Relaxed structures: LiAg2Ga

In LiAg2Ga, one Ga atom in 8 was replaced by Si, Sn or Hg. All runs used one cell of 32 atoms, in which the atoms and the lattice relaxed.

Si substituting for Ga in LiAg2Ga (Fm-3m), 1 in 8, relaxed in PBEsol (GPAW):
{"group": "Fm-3m", "cell": {"a": 12.479}, "sites": [["Ag", "32f", 0.1234, 0.1234, 0.3766], ["Ag", "32f", 0.1252, 0.1252, 0.1252], ["Ga", "4a", 0, 0, 0], ["Ga", "24d", 0, 0.25, 0.25], ["Li", "8c", 0.25, 0.25, 0.25], ["Li", "24e", 0, 0, 0.2501], ["Si", "4b", 0, 0, 0.5]]}

Sn substituting for Ga in LiAg2Ga (Fm-3m), 1 in 8, relaxed in PBEsol (GPAW):
{"group": "Fm-3m", "cell": {"a": 12.575}, "sites": [["Ag", "32f", 0.1247, 0.1247, 0.1247], ["Ag", "32f", 0.1295, 0.1295, 0.3705], ["Ga", "4a", 0, 0, 0], ["Ga", "24d", 0, 0.25, 0.25], ["Li", "8c", 0.25, 0.25, 0.25], ["Li", "24e", 0, 0, 0.2515], ["Sn", "4b", 0, 0, 0.5]]}

Hg substituting for Ga in LiAg2Ga (Fm-3m), 1 in 8, relaxed in PBEsol (GPAW):
{"group": "Fm-3m", "cell": {"a": 12.569}, "sites": [["Ag", "32f", 0.1241, 0.1241, 0.1241], ["Ag", "32f", 0.1299, 0.1299, 0.3701], ["Ga", "4a", 0, 0, 0], ["Ga", "24d", 0, 0.25, 0.25], ["Hg", "4b", 0, 0, 0.5], ["Li", "8c", 0.25, 0.25, 0.25], ["Li", "24e", 0, 0, 0.2529]]}
